Relaxed structures: InGaPAs

In InGaPAs, a fraction x of the As atoms was replaced by Sb. Every composition used one cell of 8 atoms with 2 of these sites, and the atoms and the lattice relaxed.

InGaPAs (P2221), relaxed in HSE06 (our DFT code):
{"group": "P222_1", "cell": {"a": 5.775, "b": 5.819, "c": 5.771}, "sites": [["As", "2d", 0.5, 0.2699, 0.75], ["Ga", "2b", 0.2405, 0.5, 0], ["In", "2a", 0.2427, 0, 0.5], ["P", "2c", 0, 0.2697, 0.25]]}

InGaPAs (P2221), relaxed in vdW-DF3-opt2 (Quantum ESPRESSO):
{"group": "P222_1", "cell": {"a": 5.795, "b": 5.841, "c": 5.789}, "sites": [["As", "2d", 0.5, 0.2707, 0.75], ["Ga", "2b", 0.2396, 0.5, 0], ["In", "2a", 0.2426, 0, 0.5], ["P", "2c", 0, 0.2701, 0.25]]}

InGaPAs (P2221), relaxed in TPSS (VASP):
{"group": "P222_1", "cell": {"a": 5.809, "b": 5.864, "c": 5.806}, "sites": [["As", "2d", 0.5, 0.2706, 0.75], ["Ga", "2b", 0.241, 0.5, 0], ["In", "2a", 0.2422, 0, 0.5], ["P", "2c", 0, 0.2715, 0.25]]}

InGaPAs (P2221), relaxed in revPBE0 (our DFT code):
{"group": "P222_1", "cell": {"a": 5.798, "b": 5.842, "c": 5.794}, "sites": [["As", "2d", 0.5, 0.2697, 0.75], ["Ga", "2b", 0.2406, 0.5, 0], ["In", "2a", 0.2426, 0, 0.5], ["P", "2c", 0, 0.2696, 0.25]]}

InGaPAs (P2221), relaxed in BLYP (SIESTA):
{"group": "P222_1", "cell": {"a": 5.975, "b": 6.014, "c": 5.964}, "sites": [["As", "2d", 0.5, 0.2694, 0.75], ["Ga", "2b", 0.2407, 0.5, 0], ["In", "2a", 0.2435, 0, 0.5], ["P", "2c", 0, 0.2688, 0.25]]}

In2Ga2P2SbAs (P2), relaxed in HSE06 (our DFT code):
{"group": "P2", "cell": {"a": 5.882, "b": 5.93, "c": 5.894, "beta": 90.25}, "sites": [["As", "1b", 0, 0.2688, 0.5], ["Ga", "2e", 0.2421, 0.4931, 0.768], ["In", "2e", 0.2423, 0.0085, 0.2348], ["P", "1a", 0, 0.7291, 0], ["P", "1c", 0.5, 0.2684, 0], ["Sb", "1d", 0.5, 0.7304, 0.5]]}

In2Ga2P2SbAs (P2), relaxed in PBEsol (our DFT code):
{"group": "P2", "cell": {"a": 5.853, "b": 5.908, "c": 5.873, "beta": 90.33}, "sites": [["As", "1b", 0, 0.2695, 0.5], ["Ga", "2e", 0.2418, 0.493, 0.7688], ["In", "2e", 0.2421, 0.009, 0.2344], ["P", "1a", 0, 0.7285, 0], ["P", "1c", 0.5, 0.2688, 0], ["Sb", "1d", 0.5, 0.7292, 0.5]]}

In2Ga2P2SbAs (P2), relaxed in LDA (GPAW):
{"group": "P2", "cell": {"a": 5.809, "b": 5.849, "c": 5.824, "beta": 90.22}, "sites": [["As", "1b", 0, 0.2676, 0.5], ["Ga", "2e", 0.2425, 0.4932, 0.7666], ["In", "2e", 0.2421, 0.0085, 0.2341], ["P", "1a", 0, 0.7305, 0], ["P", "1c", 0.5, 0.2672, 0], ["Sb", "1d", 0.5, 0.7314, 0.5]]}

In2Ga2P2SbAs (P2), relaxed in vdW-DF3-opt2 (Quantum ESPRESSO):
{"group": "P2", "cell": {"a": 5.895, "b": 5.953, "c": 5.917, "beta": 90.29}, "sites": [["As", "1b", 0, 0.269, 0.5], ["Ga", "2e", 0.2421, 0.4933, 0.7684], ["In", "2e", 0.2424, 0.0086, 0.2343], ["P", "1a", 0, 0.7284, 0], ["P", "1c", 0.5, 0.269, 0], ["Sb", "1d", 0.5, 0.7298, 0.5]]}

In2Ga2P2SbAs (P2), relaxed in TPSS (VASP):
{"group": "P2", "cell": {"a": 5.918, "b": 5.979, "c": 5.93, "beta": 90.31}, "sites": [["As", "1b", 0, 0.27, 0.5], ["Ga", "2e", 0.2422, 0.4933, 0.7687], ["In", "2e", 0.2422, 0.0087, 0.2352], ["P", "1a", 0, 0.7276, 0], ["P", "1c", 0.5, 0.2693, 0], ["Sb", "1d", 0.5, 0.7291, 0.5]]}

In2Ga2P2SbAs (P2), relaxed in revPBE0 (our DFT code):
{"group": "P2", "cell": {"a": 5.905, "b": 5.956, "c": 5.917, "beta": 90.28}, "sites": [["As", "1b", 0, 0.2684, 0.5], ["Ga", "2e", 0.242, 0.4932, 0.768], ["In", "2e", 0.2426, 0.0085, 0.2349], ["P", "1a", 0, 0.7295, 0], ["P", "1c", 0.5, 0.2683, 0], ["Sb", "1d", 0.5, 0.7303, 0.5]]}

In2Ga2P2SbAs (P2), relaxed in BLYP (SIESTA):
{"group": "P2", "cell": {"a": 6.088, "b": 6.136, "c": 6.106, "beta": 90.17}, "sites": [["As", "1b", 0, 0.268, 0.5], ["Ga", "2e", 0.2427, 0.4936, 0.7672], ["In", "2e", 0.2426, 0.0082, 0.2358], ["P", "1a", 0, 0.7298, 0], ["P", "1c", 0.5, 0.2675, 0], ["Sb", "1d", 0.5, 0.7313, 0.5]]}

InGaPSb (P2221), relaxed in HSE06 (our DFT code):
{"group": "P222_1", "cell": {"a": 6.015, "b": 6.035, "c": 5.988}, "sites": [["Ga", "2b", 0.2233, 0.5, 0], ["In", "2a", 0.2259, 0, 0.5], ["P", "2c", 0, 0.2696, 0.25], ["Sb", "2d", 0.5, 0.2682, 0.75]]}

InGaPSb (P2221), relaxed in vdW-DF3-opt2 (Quantum ESPRESSO):
{"group": "P222_1", "cell": {"a": 6.038, "b": 6.056, "c": 5.998}, "sites": [["Ga", "2b", 0.2234, 0.5, 0], ["In", "2a", 0.2253, 0, 0.5], ["P", "2c", 0, 0.2704, 0.25], ["Sb", "2d", 0.5, 0.2684, 0.75]]}

InGaPSb (P2221), relaxed in revPBE0 (our DFT code):
{"group": "P222_1", "cell": {"a": 6.04, "b": 6.061, "c": 6.012}, "sites": [["Ga", "2b", 0.2235, 0.5, 0], ["In", "2a", 0.226, 0, 0.5], ["P", "2c", 0, 0.2695, 0.25], ["Sb", "2d", 0.5, 0.268, 0.75]]}
